Relaxed structures: SnNbVS6

One point defect at a time was put into SnNbVS6: S vacancy (next to 2 Nb and 1 Sn); S vacancy (next to 2 Sn and 1 V); H interstitial. The perfect cell has 27 atoms. Its lattice was held, and the atoms relaxed.

A neutral S vacancy (next to 2 Nb and 1 Sn) in SnNbVS6 (Cm), 27-atom cell, spin-polarized, relaxed in PBE+D3(BJ):
26
Lattice="-6.3749 5.1097 -0.1754 6.3749 5.1097 0.1754 2.202 0 -7.9141" pbc="T T T"
Sn -3.905 5.11 -7.998
Sn 2.247 3.42 -7.88
Sn 2.247 6.799 -7.88
S -1.816 5.11 -6.74
S 4.419 3.397 -6.548
S 4.419 6.822 -6.548
S 1.521 1.67 -6.173
S 1.521 8.55 -6.173
S 1.513 5.11 -6.144
V -2.756 3.499 -5.203
V -2.756 6.721 -5.203
V 3.665 5.11 -5.069
S -0.499 3.519 -4.453
S -0.499 6.7 -4.453
S 5.759 5.11 -3.994
S -3.754 5.11 -3.852
S 2.706 3.381 -3.649
S 2.706 6.838 -3.649
Nb -1.465 1.995 -3.044
Nb -1.465 8.225 -3.044
Nb -1.551 5.11 -2.903
S 0.656 1.687 -1.723
S 0.747 5.11 -1.702
S 0.656 8.533 -1.723
S -2.268 3.367 -1.22
S -2.268 6.853 -1.22

A neutral S vacancy (next to 2 Sn and 1 V) in SnNbVS6 (Cm), 27-atom cell, spin-polarized, relaxed in PBE+D3(BJ):
26
Lattice="-6.3749 5.1097 -0.1754 6.3749 5.1097 0.1754 2.202 0 -7.9141" pbc="T T T"
Sn 2.234 3.406 -7.857
S -1.994 5.052 -6.722
S 4.425 3.406 -6.558
S 4.381 6.871 -6.547
S 1.521 1.647 -6.144
S 1.521 5.166 -6.144
V -2.724 6.818 -5.193
V -2.472 3.406 -5.134
V 3.651 5.105 -5.017
S -0.53 6.788 -4.357
S -0.452 3.406 -4.269
S 5.845 5.135 -4.181
S -3.682 5.014 -3.938
S 2.693 6.908 -3.762
S 2.635 3.406 -3.697
Nb 4.844 3.406 -2.791
Nb -1.537 5.154 -2.85
Nb 4.838 6.769 -2.675
S 0.723 8.516 -1.797
S 0.763 1.715 -1.719
S 0.763 5.098 -1.719
S -2.255 3.406 -1.206
S -2.289 6.85 -1.242
S 4.086 5.073 -1.067
Sn -6.324 5.131 -0.241
Sn 0.051 6.792 -0.065
